Crystal record: In3P2Sb (P-4m2)

This crystal was built from Al3P2Sb (P-4m2; itself made from AlP by substitution) by replacing Al by In.

We optimised the atoms and lattice with plane-wave HSE06 in our DFT code, keeping the symmetry. For comparison we relaxed it with r2SCAN (our DFT code) and r2SCAN+SOC (our DFT code).

Computing times, on virtual CPUs of a shared AMD EPYC server
Method | k-points | One run
HSE06 (our DFT code) | 6×6×2 | 1.7 min on 4 CPUs
r2SCAN (our DFT code) | 6×6×2 | 62 s on 1 CPU
r2SCAN+SOC (our DFT code) | 6×6×2 | 1.7 min on 2 CPUs
r2SCANh (VASP) | 3×3×1 | not given
One run is the wall time to compute the 12-atom cell from scratch, at fixed geometry with those k-points, plus any analysis of its bands, orbitals and charges, which differs between methods.

The formation energy's elemental references include orthorhombic P.

data_In3P2Sb
_symmetry_space_group_name_H-M 'P-4m2'
_symmetry_Int_Tables_number 115
_cell_length_a 4.328
_cell_length_b 4.328
_cell_length_c 18.295
_cell_angle_alpha 90
_cell_angle_beta 90
_cell_angle_gamma 90
loop_
_atom_site_label
_atom_site_fract_x
_atom_site_fract_y
_atom_site_fract_z
In1 0 0 0.31
In2 0.5 0.5 0.1546
In3 0 0 0
In4 0.5 0.5 0.5
P1 0.5 0 0.2322
P2 0 0.5 0.0773
Sb1 0 0.5 0.4052

Method | Band gap (eV) | Formation energy (eV/atom) | Volume per atom (Å³)
HSE06 | 0.52 | −0.257 | 28.56
r2SCAN | 0.24 | −0.291 | 28.66
r2SCAN+SOC | 0.08 | −0.292 | 28.63

PBEsol in our DFT code disagrees on the formation energy, giving −0.126 eV/atom. MN15-L in the program VASP has no result, as it failed a test of convergence.

At 0 K, HSE06 finds no imaginary vibration at the zone centre.